Relaxed structures: Rb2SnBr6

In Rb2SnBr6, a fraction x of the Br atoms was replaced by Cl. Every composition used one cell of 9 atoms with 6 of these sites, and the atoms and the lattice relaxed.

Rb2SnBr6 (Fm-3m), relaxed in OFR2 (VASP):
{"group": "Fm-3m", "cell": {"a": 10.574}, "sites": [["Br", "24e", 0, 0, 0.2467], ["Rb", "8c", 0.25, 0.25, 0.25], ["Sn", "4a", 0, 0, 0]]}

Rb2SnBr6 (Fm-3m), relaxed in r2SCAN+D3(BJ)-ATM (our DFT code):
{"group": "Fm-3m", "cell": {"a": 10.65}, "sites": [["Br", "24e", 0, 0, 0.2457], ["Rb", "8c", 0.25, 0.25, 0.25], ["Sn", "4a", 0, 0, 0]]}

Rb2SnBr6 (Fm-3m), relaxed in HISS (our DFT code):
{"group": "Fm-3m", "cell": {"a": 10.781}, "sites": [["Br", "24e", 0, 0, 0.2406], ["Rb", "8c", 0.25, 0.25, 0.25], ["Sn", "4a", 0, 0, 0]]}

Rb2SnBr6 (Fm-3m), relaxed in rev-vdW-DF2 (CP2K):
{"group": "Fm-3m", "cell": {"a": 10.696}, "sites": [["Br", "24e", 0, 0, 0.249], ["Rb", "8c", 0.25, 0.25, 0.25], ["Sn", "4a", 0, 0, 0]]}

Rb2SnBr5Cl (I4mm), relaxed in r2SCAN (our DFT code):
{"group": "I4mm", "cell": {"a": 7.573, "c": 10.61}, "sites": [["Br", "2a", 0, 0, 0.2448], ["Br", "8c", 0.2445, 0.2445, 0.9984], ["Cl", "2a", 0, 0, 0.7661], ["Rb", "4b", 0, 0.5, 0.2487], ["Sn", "2a", 0, 0, 0.9979]]}

Rb2SnBr2Cl4 (I4/mmm), relaxed in r2SCAN (our DFT code):
{"group": "I4/mmm", "cell": {"a": 7.35, "c": 10.38}, "sites": [["Br", "4e", 0, 0, 0.2509], ["Cl", "8h", 0.2363, 0.2363, 0], ["Rb", "4d", 0, 0.5, 0.25], ["Sn", "2a", 0, 0, 0]]}

Rb2SnBr2Cl4 (I4/mmm), relaxed in LDA (GPAW):
{"group": "I4/mmm", "cell": {"a": 7.036, "c": 9.964}, "sites": [["Br", "4e", 0, 0, 0.2582], ["Cl", "8h", 0.2444, 0.2444, 0], ["Rb", "4d", 0, 0.5, 0.25], ["Sn", "2a", 0, 0, 0]]}

Rb2SnBr2Cl4 (I4/mmm), relaxed in OFR2 (VASP):
{"group": "I4/mmm", "cell": {"a": 7.19, "c": 10.237}, "sites": [["Br", "4e", 0, 0, 0.2534], ["Cl", "8h", 0.2407, 0.2407, 0], ["Rb", "4d", 0, 0.5, 0.25], ["Sn", "2a", 0, 0, 0]]}

Rb2SnBr2Cl4 (I4/mmm), relaxed in r2SCAN+D3(BJ)-ATM (our DFT code):
{"group": "I4/mmm", "cell": {"a": 7.273, "c": 10.284}, "sites": [["Br", "4e", 0, 0, 0.2527], ["Cl", "8h", 0.2385, 0.2385, 0], ["Rb", "4d", 0, 0.5, 0.25], ["Sn", "2a", 0, 0, 0]]}

Rb2SnBr2Cl4 (I4/mmm), relaxed in HSE06 (VASP):
{"group": "I4/mmm", "cell": {"a": 7.45, "c": 10.529}, "sites": [["Br", "4e", 0, 0, 0.2469], ["Cl", "8h", 0.2322, 0.2322, 0], ["Rb", "4d", 0, 0.5, 0.25], ["Sn", "2a", 0, 0, 0]]}

Rb2SnBr2Cl4 (I4/mmm), relaxed in HISS (our DFT code):
{"group": "I4/mmm", "cell": {"a": 7.392, "c": 10.428}, "sites": [["Br", "4e", 0, 0, 0.2474], ["Cl", "8h", 0.2324, 0.2324, 0], ["Rb", "4d", 0, 0.5, 0.25], ["Sn", "2a", 0, 0, 0]]}

Rb2SnBr2Cl4 (I4/mmm), relaxed in rev-vdW-DF2 (CP2K):
{"group": "I4/mmm", "cell": {"a": 7.318, "c": 10.274}, "sites": [["Br", "4e", 0, 0, 0.2565], ["Cl", "8h", 0.2414, 0.2414, 0], ["Rb", "4d", 0, 0.5, 0.25], ["Sn", "2a", 0, 0, 0]]}

Rb2SnBrCl5 (I4mm), relaxed in r2SCAN (our DFT code):
{"group": "I4mm", "cell": {"a": 7.279, "c": 10.29}, "sites": [["Br", "2a", 0, 0, 0.7491], ["Cl", "2a", 0, 0, 0.2398], ["Cl", "8c", 0.2382, 0.2382, 0.0016], ["Rb", "4b", 0, 0.5, 0.2514], ["Sn", "2a", 0, 0, 0.0019]]}

Rb2SnBrCl5 (I4mm), relaxed in HSE06 (VASP):
{"group": "I4mm", "cell": {"a": 7.381, "c": 10.431}, "sites": [["Br", "2a", 0, 0, 0.7529], ["Cl", "2a", 0, 0, 0.2359], ["Cl", "8c", 0.2341, 0.2341, 0.0017], ["Rb", "4b", 0, 0.5, 0.2512], ["Sn", "2a", 0, 0, 0.002]]}

Rb2SnCl6 (Fm-3m), relaxed in OFR2 (VASP):
{"group": "Fm-3m", "cell": {"a": 9.983}, "sites": [["Cl", "24e", 0, 0, 0.2445], ["Rb", "8c", 0.25, 0.25, 0.25], ["Sn", "4a", 0, 0, 0]]}

Rb2SnCl6 (Fm-3m), relaxed in HSE06 (VASP):
{"group": "Fm-3m", "cell": {"a": 10.323}, "sites": [["Cl", "24e", 0, 0, 0.2364], ["Rb", "8c", 0.25, 0.25, 0.25], ["Sn", "4a", 0, 0, 0]]}

Rb2SnCl6 (Fm-3m), relaxed in HISS (our DFT code):
{"group": "Fm-3m", "cell": {"a": 10.245}, "sites": [["Cl", "24e", 0, 0, 0.2365], ["Rb", "8c", 0.25, 0.25, 0.25], ["Sn", "4a", 0, 0, 0]]}

Rb2SnCl6 (Fm-3m), relaxed in rev-vdW-DF2 (CP2K):
{"group": "Fm-3m", "cell": {"a": 10.114}, "sites": [["Cl", "24e", 0, 0, 0.2456], ["Rb", "8c", 0.25, 0.25, 0.25], ["Sn", "4a", 0, 0, 0]]}
